Relaxed structures: YScInN3

The Y and In atoms of YScInN3 were arranged in different patterns on the sites that they share. All patterns used one cell of 12 atoms with 4 of these sites, and the atoms and the lattice relaxed.

YScInN3 (P-3m1), P-3m1 order with 33% unlike pairs, relaxed in PBE (VASP):
{"group": "P-3m1", "cell": {"a": 3.356, "c": 16.099}, "sites": [["In", "2d", "1/3", "2/3", 0.1614], ["N", "2c", 0, 0, 0.2458], ["N", "2d", "1/3", "2/3", 0.4202], ["N", "2d", "1/3", "2/3", 0.9238], ["Sc", "1a", 0, 0, 0], ["Sc", "1b", 0, 0, 0.5], ["Y", "2d", "1/3", "2/3", 0.669]]}

YScInN3 (P-3m1), P-3m1 order with 0% unlike pairs, relaxed in PBE (VASP):
{"group": "P-3m1", "cell": {"a": 3.343, "c": 16.238}, "sites": [["In", "2d", "1/3", "2/3", 0.4162], ["N", "1a", 0, 0, 0], ["N", "1b", 0, 0, 0.5], ["N", "2d", "1/3", "2/3", 0.177], ["N", "2d", "1/3", "2/3", 0.6681], ["Sc", "2c", 0, 0, 0.2566], ["Y", "2d", "1/3", "2/3", 0.9112]]}
